Relaxed structures: Sn2S3

In a sheet of Sn2S3, one S atom in 18 (2-fold site) was replaced by P, Cl or Sb. All runs used one cell of 30 atoms, in which the atoms and the in-plane lattice relaxed.

A sheet of Sn2S3, relaxed in r2SCAN:
30
Lattice="10.663 0 0 0 11.13 0 0 0 16.5022" pbc="T T F"
S 0.136 0.927 6.351
S 0.136 4.638 6.351
S 0.136 8.348 6.351
Sn 2.715 2.783 6.583
Sn 2.715 6.493 6.583
Sn 2.715 10.203 6.583
S 7.531 2.783 6.959
S 7.531 6.493 6.959
S 7.531 10.203 6.959
S 4.387 0.927 7.51
S 4.387 4.638 7.51
S 4.387 8.348 7.51
Sn 9.924 2.783 7.838
Sn 9.924 6.493 7.838
Sn 9.924 10.203 7.838
Sn 6.876 0.927 8.664
Sn 6.876 4.638 8.664
Sn 6.876 8.348 8.664
S 1.749 2.783 8.992
S 1.749 6.493 8.992
S 1.749 10.203 8.992
S 9.269 0.927 9.543
S 9.269 4.638 9.543
S 9.269 8.348 9.543
Sn 3.421 0.927 9.919
Sn 3.421 4.638 9.919
Sn 3.421 8.348 9.919
S 6.001 2.783 10.151
S 6.001 6.493 10.151
S 6.001 10.203 10.151

A sheet of Sn2S3, relaxed in PBEsol:
30
Lattice="10.5381 0 0 0 11.1041 0 0 0 16.5022" pbc="T T F"
S 0.19 0.925 6.386
S 0.19 4.627 6.386
S 0.19 8.328 6.386
Sn 2.579 2.776 6.635
Sn 2.579 6.477 6.635
Sn 2.579 10.179 6.635
S 7.469 2.776 6.929
S 7.469 6.477 6.929
S 7.469 10.179 6.929
S 4.343 0.925 7.427
S 4.343 4.627 7.427
S 4.343 8.328 7.427
Sn 9.829 2.776 7.898
Sn 9.829 6.477 7.898
Sn 9.829 10.179 7.898
Sn 6.774 0.925 8.605
Sn 6.774 4.627 8.605
Sn 6.774 8.328 8.605
S 1.721 2.776 9.075
S 1.721 6.477 9.075
S 1.721 10.179 9.075
S 9.134 0.925 9.573
S 9.134 4.627 9.573
S 9.134 8.328 9.573
Sn 3.486 0.925 9.868
Sn 3.486 4.627 9.868
Sn 3.486 8.328 9.868
S 5.875 2.776 10.116
S 5.875 6.477 10.116
S 5.875 10.179 10.116

A sheet of Sn2S3, relaxed in r2SCAN+D3(BJ):
30
Lattice="10.5951 0 0 0 11.0976 0 0 0 16.5022" pbc="T T F"
S 0.139 0.925 6.346
S 0.139 4.624 6.346
S 0.139 8.323 6.346
Sn 2.696 2.774 6.575
Sn 2.696 6.474 6.575
Sn 2.696 10.173 6.575
S 7.479 2.774 6.957
S 7.479 6.474 6.957
S 7.479 10.173 6.957
S 4.362 0.925 7.517
S 4.362 4.624 7.517
S 4.362 8.323 7.517
Sn 9.866 2.774 7.842
Sn 9.866 6.474 7.842
Sn 9.866 10.173 7.842
Sn 6.827 0.925 8.661
Sn 6.827 4.624 8.661
Sn 6.827 8.323 8.661
S 1.736 2.774 8.985
S 1.736 6.474 8.985
S 1.736 10.173 8.985
S 9.214 0.925 9.545
S 9.214 4.624 9.545
S 9.214 8.323 9.545
Sn 3.402 0.925 9.927
Sn 3.402 4.624 9.927
Sn 3.402 8.323 9.927
S 5.958 2.774 10.156
S 5.958 6.474 10.156
S 5.958 10.173 10.156

P substituting for S (2-fold site) in a sheet of Sn2S3, 1 in 18, relaxed in r2SCAN:
30
Lattice="10.6577 0 0 0 11.1417 0 0 0 16.5022" pbc="T T F"
S 0.131 0.911 6.417
S 0.131 4.66 6.417
Sn 2.63 2.785 6.482
S 0.069 8.356 6.453
Sn 2.674 6.548 6.571
Sn 2.674 10.164 6.571
S 7.583 2.785 6.943
S 7.54 6.48 7.051
S 7.54 10.232 7.051
S 4.398 0.917 7.206
S 4.398 4.654 7.206
S 4.381 8.356 7.533
Sn 9.913 2.785 7.868
Sn 9.935 6.495 7.959
Sn 9.935 10.217 7.959
Sn 6.879 0.961 8.689
Sn 6.879 4.61 8.689
Sn 6.837 8.356 8.703
S 1.838 2.785 8.981
S 1.813 6.463 9.04
S 1.813 10.249 9.04
Sn 3.642 0.981 9.632
S 9.262 0.955 9.623
Sn 3.642 4.59 9.632
S 9.262 4.616 9.623
S 9.235 8.356 9.653
Sn 3.481 8.356 9.995
P 5.747 2.785 10.214
S 5.843 6.504 10.166
S 5.843 10.209 10.166

P substituting for S (2-fold site) in a sheet of Sn2S3, 1 in 18, relaxed in PBEsol:
30
Lattice="10.5588 0 0 0 11.0907 0 0 0 16.5022" pbc="T T F"
S 0.182 0.903 6.431
S 0.182 4.643 6.431
Sn 2.539 2.773 6.522
S 0.146 8.318 6.496
Sn 2.569 6.518 6.63
Sn 2.569 10.118 6.63
S 7.538 2.773 6.894
S 7.491 6.456 7.027
S 7.491 10.18 7.027
S 4.37 0.914 7.144
S 4.37 4.632 7.144
S 4.339 8.318 7.495
Sn 9.841 2.773 7.897
Sn 9.856 6.459 8.004
Sn 9.856 10.177 8.004
Sn 6.8 0.971 8.627
Sn 6.8 4.575 8.627
Sn 6.763 8.318 8.676
S 1.81 2.773 9.034
S 1.789 6.422 9.121
S 1.789 10.214 9.121
Sn 3.648 0.967 9.573
S 9.162 0.96 9.636
Sn 3.648 4.579 9.573
S 9.162 4.585 9.636
S 9.145 8.318 9.679
Sn 3.53 8.318 9.981
S 5.727 6.453 10.143
S 5.727 10.183 10.143
P 5.662 2.773 10.187

P substituting for S (2-fold site) in a sheet of Sn2S3, 1 in 18, relaxed in r2SCAN+D3(BJ):
30
Lattice="10.5902 0 0 0 11.1041 0 0 0 16.5022" pbc="T T F"
S 0.135 0.907 6.408
S 0.135 4.645 6.408
S 0.073 8.328 6.445
Sn 2.612 2.776 6.48
Sn 2.655 6.526 6.566
Sn 2.655 10.131 6.566
S 7.533 2.776 6.938
S 7.488 6.459 7.045
S 7.488 10.197 7.045
S 4.377 0.914 7.215
S 4.377 4.638 7.215
S 4.353 8.328 7.548
Sn 9.858 2.776 7.872
Sn 9.875 6.473 7.958
Sn 9.875 10.183 7.958
Sn 6.831 0.959 8.683
Sn 6.831 4.593 8.683
Sn 6.789 8.328 8.697
S 1.817 2.776 8.977
S 1.795 6.442 9.034
S 1.795 10.214 9.034
Sn 3.616 0.974 9.64
S 9.207 0.951 9.623
Sn 3.616 4.578 9.64
S 9.207 4.601 9.623
S 9.18 8.328 9.652
Sn 3.456 8.328 10.012
P 5.715 2.776 10.222
S 5.807 6.481 10.172
S 5.807 10.176 10.172

Cl substituting for S (2-fold site) in a sheet of Sn2S3, 1 in 18, relaxed in r2SCAN:
30
Lattice="10.7023 0 0 0 11.114 0 0 0 16.5022" pbc="T T F"
S 0.131 0.967 6.32
S 0.131 4.59 6.32
S 0.238 8.335 6.312
Sn 2.584 2.778 6.604
Sn 2.751 6.482 6.615
Sn 2.751 10.189 6.615
S 7.617 6.526 6.866
S 7.617 10.145 6.866
S 7.485 2.778 6.975
S 4.443 8.335 7.489
S 4.402 0.975 7.609
S 4.402 4.582 7.609
Sn 9.898 2.778 7.848
Sn 10.008 6.482 7.82
Sn 10.008 10.189 7.82
Sn 6.883 0.805 8.541
Sn 6.883 4.752 8.541
Sn 6.959 8.335 8.634
S 1.67 2.778 9.04
S 1.757 6.508 9.024
S 1.757 10.163 9.024
S 9.222 0.914 9.531
S 9.222 4.643 9.531
S 9.318 8.335 9.53
Sn 3.579 8.335 9.939
Sn 3.316 0.909 9.964
Sn 3.316 4.648 9.964
S 6.053 6.52 10.156
S 6.053 10.151 10.156
Cl 6.148 2.778 10.271

Cl substituting for S (2-fold site) in a sheet of Sn2S3, 1 in 18, relaxed in PBEsol:
30
Lattice="10.5901 0 0 0 11.0686 0 0 0 16.5022" pbc="T T F"
S 0.277 8.301 6.348
S 0.178 0.954 6.351
S 0.178 4.58 6.351
Sn 2.486 2.767 6.639
Sn 2.621 6.457 6.657
Sn 2.621 10.145 6.657
S 7.563 6.501 6.84
S 7.563 10.102 6.84
S 7.439 2.767 6.947
S 4.398 8.301 7.423
S 4.365 0.971 7.524
S 4.365 4.563 7.524
Sn 9.819 2.767 7.9
Sn 9.911 6.455 7.879
Sn 9.911 10.148 7.879
Sn 6.799 0.803 8.497
Sn 6.799 4.731 8.497
Sn 6.854 8.301 8.583
S 1.657 2.767 9.098
S 1.728 6.482 9.097
S 1.728 10.121 9.097
S 9.105 0.909 9.561
S 9.105 4.625 9.561
S 9.19 8.301 9.562
Sn 3.387 0.9 9.915
Sn 3.387 4.634 9.915
Sn 3.602 8.301 9.892
S 5.94 6.484 10.13
S 5.94 10.119 10.13
Cl 6.042 2.767 10.238

Cl substituting for S (2-fold site) in a sheet of Sn2S3, 1 in 18, relaxed in r2SCAN+D3(BJ):
30
Lattice="10.6411 0 0 0 11.0762 0 0 0 16.5022" pbc="T T F"
S 0.134 0.963 6.315
S 0.134 4.575 6.315
S 0.241 8.307 6.309
Sn 2.565 2.769 6.59
Sn 2.734 6.461 6.608
Sn 2.734 10.154 6.608
S 7.569 6.503 6.865
S 7.569 10.111 6.865
S 7.439 2.769 6.973
S 4.42 8.307 7.497
S 4.376 0.973 7.616
S 4.376 4.565 7.616
Sn 9.845 2.769 7.848
Sn 9.953 6.46 7.821
Sn 9.953 10.154 7.821
Sn 6.841 0.804 8.543
Sn 6.841 4.734 8.543
Sn 6.915 8.307 8.634
S 1.657 2.769 9.029
S 1.744 6.488 9.018
S 1.744 10.127 9.018
S 9.177 0.911 9.532
S 9.177 4.627 9.532
S 9.271 8.307 9.531
Sn 3.56 8.307 9.948
Sn 3.296 0.906 9.97
Sn 3.296 4.632 9.97
S 6.015 6.495 10.163
S 6.015 10.119 10.163
Cl 6.116 2.769 10.274

Sb substituting for S (2-fold site) in a sheet of Sn2S3, 1 in 18, relaxed in r2SCAN:
30
Lattice="10.6867 0 0 0 11.2365 0 0 0 16.5022" pbc="T T F"
S 0.121 0.953 6.384
S 0.121 4.666 6.384
S 0.101 8.427 6.418
Sn 2.585 2.809 6.496
Sn 2.717 6.607 6.564
Sn 2.717 10.248 6.564
S 7.549 2.809 6.947
S 7.581 6.544 7.028
S 7.581 10.311 7.028
S 4.395 0.944 7.276
S 4.395 4.674 7.276
S 4.406 8.427 7.486
Sn 9.886 2.809 7.831
Sn 9.998 6.542 7.918
Sn 9.998 10.313 7.918
Sn 6.886 0.92 8.669
Sn 6.886 4.699 8.669
Sn 6.921 8.427 8.69
S 1.794 2.809 8.994
S 1.804 6.557 9.01
S 1.804 10.298 9.01
S 9.301 0.945 9.579
S 9.301 4.673 9.579
S 9.296 8.427 9.61
Sn 3.519 0.952 9.653
Sn 3.519 4.666 9.653
Sn 3.635 8.427 9.992
S 5.868 6.638 10.146
S 5.868 10.217 10.146
Sb 5.822 2.809 10.611

Sb substituting for S (2-fold site) in a sheet of Sn2S3, 1 in 18, relaxed in PBEsol:
30
Lattice="10.5845 0 0 0 11.1852 0 0 0 16.5022" pbc="T T F"
S 0.175 0.941 6.406
S 0.175 4.652 6.406
Sn 2.503 2.796 6.537
S 0.207 8.389 6.483
Sn 2.59 6.57 6.625
Sn 2.59 10.208 6.625
S 7.518 2.796 6.894
S 7.529 6.522 6.998
S 7.529 10.255 6.998
S 4.374 0.942 7.198
S 4.374 4.65 7.198
S 4.34 8.389 7.452
Sn 9.83 2.796 7.873
Sn 9.904 6.506 7.969
Sn 9.904 10.272 7.969
Sn 6.81 0.936 8.599
Sn 6.81 4.656 8.599
Sn 6.819 8.389 8.656
S 1.787 2.796 9.045
S 1.778 6.499 9.108
S 1.778 10.279 9.108
Sn 3.569 0.933 9.59
S 9.197 0.954 9.599
S 9.197 4.639 9.599
Sn 3.569 4.66 9.59
S 9.186 8.389 9.636
Sn 3.613 8.389 9.968
S 5.734 6.571 10.112
S 5.734 10.207 10.112
Sb 5.755 2.796 10.581

Sb substituting for S (2-fold site) in a sheet of Sn2S3, 1 in 18, relaxed in r2SCAN+D3(BJ):
30
Lattice="10.6169 0 0 0 11.1986 0 0 0 16.5022" pbc="T T F"
S 0.129 0.947 6.378
S 0.129 4.652 6.378
S 0.103 8.399 6.407
Sn 2.568 2.8 6.495
Sn 2.697 6.583 6.561
Sn 2.697 10.215 6.561
S 7.502 2.8 6.945
S 7.524 6.519 7.02
S 7.524 10.279 7.02
S 4.372 0.942 7.284
S 4.372 4.657 7.284
S 4.378 8.399 7.5
Sn 9.834 2.8 7.84
Sn 9.932 6.522 7.916
Sn 9.932 10.276 7.916
Sn 6.838 0.92 8.666
Sn 6.838 4.68 8.666
Sn 6.863 8.399 8.679
S 1.776 2.8 8.991
S 1.788 6.539 9.005
S 1.788 10.259 9.005
S 9.246 0.939 9.581
S 9.246 4.66 9.581
S 9.234 8.399 9.606
Sn 3.499 0.943 9.662
Sn 3.499 4.656 9.662
Sn 3.602 8.399 10.008
S 5.826 6.613 10.15
S 5.826 10.185 10.15
Sb 5.791 2.8 10.616
